Relaxed structures: LuScZrO5

One point defect at a time was put into LuScZrO5: Sc vacancy; Lu vacancy. The perfect cell has 32 atoms. Its lattice was held, and the atoms relaxed.

LuScZrO5 (Cmc21), relaxed in r2SCAN:
{"group": "Cmc2_1", "cell": {"a": 4.019, "b": 10.692, "c": 10.582}, "sites": [["Lu", "4a", 0, 0.3616, 0.5678], ["O", "4a", 0, 0.1937, 0.4226], ["O", "4a", 0, 0.2068, 0.074], ["O", "4a", 0, 0.2569, 0.7572], ["O", "4a", 0, 0.4469, 0.1123], ["O", "4a", 0, 0.4579, 0.381], ["Sc", "4a", 0, 0.3159, 0.2494], ["Zr", "4a", 0, 0.3621, 0.9357]]}

LuScZrO5 (Cmc21), relaxed in PBEsol:
{"group": "Cmc2_1", "cell": {"a": 4.003, "b": 10.654, "c": 10.526}, "sites": [["Lu", "4a", 0, 0.3616, 0.5675], ["O", "4a", 0, 0.1939, 0.4225], ["O", "4a", 0, 0.207, 0.0741], ["O", "4a", 0, 0.257, 0.7572], ["O", "4a", 0, 0.447, 0.1126], ["O", "4a", 0, 0.4579, 0.3808], ["Sc", "4a", 0, 0.3153, 0.2495], ["Zr", "4a", 0, 0.3619, 0.9359]]}

LuScZrO5 (Cmc21), relaxed in HSE06:
{"group": "Cmc2_1", "cell": {"a": 4.017, "b": 10.694, "c": 10.571}, "sites": [["Lu", "4a", 0, 0.3619, 0.5678], ["O", "4a", 0, 0.194, 0.4222], ["O", "4a", 0, 0.2075, 0.0742], ["O", "4a", 0, 0.2566, 0.7581], ["O", "4a", 0, 0.4461, 0.1116], ["O", "4a", 0, 0.4591, 0.3807], ["Sc", "4a", 0, 0.3166, 0.2496], ["Zr", "4a", 0, 0.3615, 0.9358]]}

A neutral Sc vacancy in LuScZrO5 (Cmc21), 32-atom cell, spin-polarized, relaxed in r2SCAN:
31
Lattice="-2.0095 5.3458 0 8.038 0 0 -4.019 0 -10.5817" pbc="T T T"
Zr -0.031 3.813 -9.851
Zr -4.016 3.873 -9.863
O -2.034 3.281 -9.656
O 2.007 3.296 -9.73
O 2.013 0.466 -9.422
O -2.049 0.46 -9.282
Sc 2.012 1.95 -7.964
O -4.019 2.713 -7.991
O -0.005 2.706 -7.995
Sc -2.012 1.942 -7.905
O 1.997 0.521 -6.557
O -1.941 0.541 -6.401
O 2.013 3.113 -6.153
O -1.991 3.152 -6.078
Lu 0.032 3.849 -6.027
Lu 4.007 3.814 -6.022
Zr 2.074 1.443 -4.667
Zr -2.049 1.652 -4.556
O 4.002 2.033 -4.647
O 0.065 2.094 -4.566
O 4.02 4.999 -4.201
O 0.062 4.868 -4.072
O 1.781 2.326 -2.76
O -1.78 2.488 -2.731
Sc 0.024 3.433 -2.611
O 0.046 4.803 -1.15
O 3.9 4.889 -1.039
Lu 5.982 1.638 -0.775
Lu 2.008 1.501 -0.695
O 0.005 2.262 -0.686
O 3.97 2.246 -0.613

A neutral Sc vacancy in LuScZrO5 (Cmc21), 32-atom cell, spin-polarized, relaxed in PBEsol:
31
Lattice="-2.0015 5.3272 0 8.006 0 0 -4.003 0 -10.5262" pbc="T T T"
Zr -0.019 3.802 -9.816
Zr -3.999 3.861 -9.822
O 2.006 3.276 -9.68
O -2.02 3.262 -9.623
O 2.018 0.463 -9.318
O -2.033 0.464 -9.242
Sc -2.007 1.968 -7.884
Sc 1.997 1.979 -7.9
O -4.007 2.724 -7.949
O -0.005 2.718 -7.947
O 1.952 0.545 -6.508
O -1.961 0.532 -6.421
O -1.995 3.141 -6.072
O 1.995 3.12 -6.104
Lu 3.988 3.805 -5.97
Lu 0.012 3.856 -5.986
Zr 2.04 1.464 -4.591
O 3.979 2.025 -4.631
O 0.029 2.123 -4.573
Zr -2.04 1.627 -4.549
O 4.037 4.994 -4.206
O 0.05 4.861 -4.038
O 1.78 2.309 -2.722
O -1.769 2.426 -2.706
Sc 0.045 3.372 -2.615
O 0.049 4.77 -1.156
O 3.911 4.857 -1.013
Lu 5.979 1.593 -0.752
Lu 2.013 1.488 -0.718
O 0.011 2.24 -0.677
O 3.978 2.208 -0.604

A neutral Lu vacancy in LuScZrO5 (Cmc21), 32-atom cell, spin-polarized, relaxed in r2SCAN:
31
Lattice="-2.0095 5.3458 0 8.038 0 0 -4.019 0 -10.5817" pbc="T T T"
Zr -4.016 3.866 -9.893
Zr -0.001 3.877 -9.913
O -1.996 3.285 -9.794
O 1.998 3.301 -9.817
O 1.984 0.456 -9.362
O -1.984 0.447 -9.315
O -4.028 2.541 -8.259
Sc -2.08 1.998 -7.997
Sc 2.082 1.992 -8.008
O 0.012 2.85 -8.048
O 1.926 0.642 -6.475
O -1.895 0.68 -6.417
O -1.99 2.965 -6.101
O 1.966 3.048 -6.097
Lu -0.061 3.875 -6.028
Zr -2.046 1.583 -4.563
Zr 2.031 1.474 -4.541
O 0.016 2.145 -4.446
O 4.002 1.903 -4.248
O -0.039 4.891 -4.057
O 4.131 4.975 -3.81
O -1.99 2.629 -2.696
O 1.989 2.607 -2.689
Sc 4.002 3.274 -2.617
Sc 0.013 3.393 -2.629
O 3.998 4.798 -1.27
O 0.011 4.79 -1.195
O 0.002 2.209 -0.8
O 4.018 2.21 -0.786
Lu 1.998 1.474 -0.7
Lu 6.041 1.489 -0.732

A neutral Lu vacancy in LuScZrO5 (Cmc21), 32-atom cell, spin-polarized, relaxed in PBEsol:
31
Lattice="-2.0015 5.3272 0 8.006 0 0 -4.003 0 -10.5262" pbc="T T T"
O -1.999 3.282 -9.756
O 1.984 3.294 -9.754
Zr -4.01 3.86 -9.848
Zr -0.009 3.869 -9.845
O -1.987 0.459 -9.284
O 1.958 0.463 -9.315
O -4.01 2.559 -8.202
Sc -2.075 1.996 -7.968
O -0.014 2.835 -8.018
Sc 2.074 2.004 -7.893
O 2.057 0.541 -6.491
O -1.861 0.727 -6.385
O -1.982 2.937 -6.065
O 1.926 3.014 -6.06
Lu -0.017 3.819 -5.977
Zr 2.026 1.495 -4.599
Zr -2.034 1.492 -4.487
O 0.002 2.108 -4.407
O 3.993 1.878 -4.229
O -0.072 4.874 -4.05
O 4.121 4.971 -3.693
O -1.986 2.629 -2.674
O 1.977 2.591 -2.7
Sc 3.984 3.263 -2.638
Sc 0.004 3.387 -2.638
O 3.972 4.803 -1.26
O 0.008 4.783 -1.202
O -0.002 2.22 -0.795
O 3.994 2.231 -0.782
Lu 1.987 1.484 -0.721
Lu 6.006 1.513 -0.712

A neutral Lu vacancy in LuScZrO5 (Cmc21), 32-atom cell, spin-polarized, relaxed in HSE06:
31
Lattice="-2.0085 5.3468 0 8.0341 0 0 -4.0171 0 -10.5715" pbc="T T T"
Zr -4.012 3.856 -9.887
Zr 0.003 3.87 -9.908
O -1.991 3.278 -9.781
O 1.999 3.294 -9.806
O -1.98 0.43 -9.302
O 1.987 0.44 -9.343
O -4.024 2.529 -8.271
Sc -2.078 1.994 -8.002
Sc 2.084 1.98 -8.016
O 0.019 2.847 -8.042
O -1.913 0.679 -6.408
O 1.916 0.686 -6.444
O -1.994 2.948 -6.104
O 1.989 3.072 -6.092
Lu -0.081 3.897 -6.034
Zr -2.048 1.62 -4.568
Zr 2.03 1.474 -4.522
O 0.018 2.158 -4.442
O 3.999 1.908 -4.233
O -0.043 4.906 -4.045
O 4.122 4.985 -3.825
O -1.991 2.629 -2.701
O 1.99 2.616 -2.687
Sc 3.998 3.274 -2.599
Sc 0.015 3.396 -2.628
O 4.003 4.779 -1.25
O 0.009 4.779 -1.187
O 0.003 2.213 -0.805
O 4.018 2.205 -0.787
Lu 1.996 1.464 -0.696
Lu 6.041 1.474 -0.73
